MgSc2SeS2Te (P1)

MgSc2SeS2Te was modelled from MgGa2Se3Te (P1) by replacing 66.7% of the Se by S in an ordered pattern, then replacing Ga by Sc.

Method
The geometry is from r2SCAN (our DFT code, 500 eV cutoff). Single-point runs followed with the hybrid HSE06 (our DFT code). Values from PBEsol (our DFT code) follow a separate relaxation.

Computing times, on virtual CPUs of a shared AMD EPYC server
Method | k-points | One run
r2SCAN (our DFT code) | 5×5×5 | 2 min on 1 CPU
PBEsol (our DFT code) | 5×5×5 | 83 s on 1 CPU
mBJ (VASP) | 5×5×5 | not given
TASK (VASP) | 5×5×5 | not given
SOGGA11-X (VASP) | 3×3×3 | not given
HSE06 (our DFT code) | 3×3×3 | 78 s on 1 CPU
One run is the wall time to compute the 7-atom cell from scratch, at fixed geometry with those k-points, plus any analysis of its bands, orbitals and charges, which differs between methods.

Spin-orbit coupling is left out of the properties listed below, though the crystal holds Te. The formation energy's elemental references include the S8 molecule.

Structure
The crystal is triclinic (P1). Its primitive cell in JSON:
{"lattice_angstrom": [[-0.1737, 0.0196, 6.0224], [5.9136, -0.0325, -0.0569], [-2.7793, 5.8661, -2.9072]], "species": ["Mg", "Sc", "Sc", "Se", "S", "S", "Te"], "fractional": [[0.9965, 0.0049, 0.0057], [0.2102, 0.732, 0.4706], [0.4846, 0.5245, 0.0114], [0.1117, 0.6283, 0.7503], [0.3387, 0.3884, 0.2357], [0.8665, 0.8596, 0.2367], [0.6137, 0.141, 0.7178]]}

Stability
At 0 K, r2SCAN finds no imaginary vibration at the zone centre.

Properties
Property | r2SCAN | HSE06 | PBEsol
Band gap (eV) | 1.97 | 2.51 | 1.64
Formation energy (eV/atom) | −1.584 | n/a | −1.313
Volume per atom (Å³) | 29.81 | n/a | 28.59
Mean static permittivity | 8.0 | n/a | 8.9

In r2SCAN the gap is indirect; the valence edge is mainly Te p and Se p; the conduction edge is mainly Sc d. SOGGA11-X typically makes a semiconductor's gap 1.6 eV too wide. The hybrid SOGGA11-X in the program VASP disagrees on the band gap, giving 4.23 eV. LDA in the program GPAW has no result, as it didn't converge within the allowed steps.